K4Li4TeS3 (I4mm)

K4Li4TeS3 was modelled from KLiTe (P4/nmm) by replacing 75% of the Te by S in an ordered pattern.

Method
We optimised the atoms and lattice with plane-wave PBEsol in VASP, keeping the symmetry. For comparison we relaxed it with the machine-learned potential PET-OMAD-S.

Computing times, on virtual CPUs of a shared Intel Xeon server
Method | k-points | One run
PBEsol (VASP) | 4×4×4 | 1.9 min on 1 CPU
PET-OMAD-S | n/a | under 1 s on 1 CPU
One run is the wall time to compute the 12-atom cell from scratch, at fixed geometry with those k-points, plus any analysis of its bands, orbitals and charges, which differs between methods.

Spin-orbit coupling is left out of the properties listed below, though the crystal holds Te. The formation energy's elemental references include the S8 molecule. The thermal expansion is from quasi-harmonic theory to first order, for the perfect crystal. Against 85 measured crystals, PBEsol's mean coefficient was typically 8% off in insulators and 12% in metals, mostly too low, and one time in ten a quarter off or more. The phonons were computed in supercells, with k-meshes of their own. The learned potential's expansion is only a rough guide: typically 10% off PBEsol's, and at times a third or more.

Structure
The crystal is tetragonal (I4mm). Its primitive cell in extended XYZ format, in Å:
12
Lattice="-4.4183 4.4183 0 -4.4183 -4.4183 0 4.4183 0 7.1245" pbc="T T T"
Li -6.514 2.209 0.066
Li -2.323 2.209 0.066
Li -4.418 4.305 0.066
Li -4.418 0.114 0.066
K 2.209 0 4.634
K -2.209 0 4.634
K -4.418 -2.209 2.383
K -4.418 2.209 2.316
S -6.627 0 1.351
S -2.209 0 1.351
S 0 2.209 5.872
Te 0 -2.209 5.694

Properties
Method | Band gap (eV) | Formation energy (eV/atom) | Volume per atom (Å³) | Mean linear thermal expansion coefficient at 300 K (10⁻⁶/K)
PBEsol | 2.80 | −1.183 | 23.18 | 29.4
PET-OMAD-S | n/a | −1.189 | 23.13 | 29.0

In PBEsol the gap is nearly direct in this ordered cell; the valence edge is mainly S p and Te p; the conduction edge is mainly S s and K s.

Stability
At 0 K, PBEsol finds no imaginary vibration at the zone centre. Its PBEsol energy of mixing from KLiTe and KLiS in the P4/nmm structure is +28 meV/atom.